CaAg3Si2 (P6/mmm)

CaAg3Si2 was modelled from CaAg3Ga2 (P6/mmm) by replacing Ga by Si.

The DFT code relaxed the cell in PBEsol, with the DFT code's soft PAW datasets, plane waves to 420 eV, Gaussian smearing of 0.1 eV. A copy was also relaxed with the machine-learned potential PET-OMat-S.

Computing times, on virtual CPUs of a shared AMD EPYC server
Method | k-points | One run
PBEsol | 8×8×9 | 20 s on 1 CPU
HSE06 | 7×7×7 | 48 s on 4 CPUs
PET-OMat-S | n/a | under 1 s on 1 CPU
One run is the wall time to compute the 6-atom cell from scratch, at fixed geometry with those k-points, plus any analysis of its bands, orbitals and charges, which differs between methods.

A machine-learned potential finds that this structure, once disturbed, distorts and gains at least 32 meV per atom. The plasma energy is the unscreened one, from the bands' slopes on the Fermi surface, which was sampled on a fine grid of its own, and not on the k-mesh. It is not the plasmon's energy, which is shifted by transitions between bands. Among metals that have been measured, Drude fits to optical data mostly come within 10% of such values for simple and noble metals. They are up to about 40% lower for transition metals and their compounds, and lower still for strongly correlated ones. The mean over directions is a root mean square. The product ρλ of resistivity and mean free path follows from the Fermi surface alone, which was sampled on a fine grid of its own, and not on the k-mesh. It assumes one mean free path λ for all electrons, and gives neither ρ nor λ by itself. The smaller it is, the less resistivity a thin film's or wire's surfaces add. As a guide to real films it is rough: among metals that have been measured, fits to resistivity against thickness match it for some, and are larger for most, at times tenfold. The mean over directions is a harmonic one.

{"space_group": "P6/mmm (No. 191)", "abc_angstrom": [5.645, 5.645, 4.067], "angles": [90, 90, 120], "sites": [["Ca", "1a", 0, 0, 0], ["Si", "2c", 0.3333, 0.6667, 0], ["Ag", "3g", 0, 0.5, 0.5]]}

Property | Method and value
Formation energy (eV/atom) | PBEsol gives −0.105, PET-OMat-S gives −0.050
Volume per atom (Å³) | PBEsol gives 18.70, PET-OMat-S gives 19.84
Drude plasma energy (mean over directions), in eV | PBEsol gives 5.55
Resistivity times mean free path, ρλ (mean over directions), in 10⁻¹⁶ Ω m² | PBEsol gives 12.0

It has no band gap in PBEsol. It has none in HSE06 either.

At 0 K, PBEsol finds no imaginary vibration at the zone centre, though PET-OMat-S finds it unstable, with imaginary vibration in a supercell of 48 atoms (down to 84i cm⁻¹).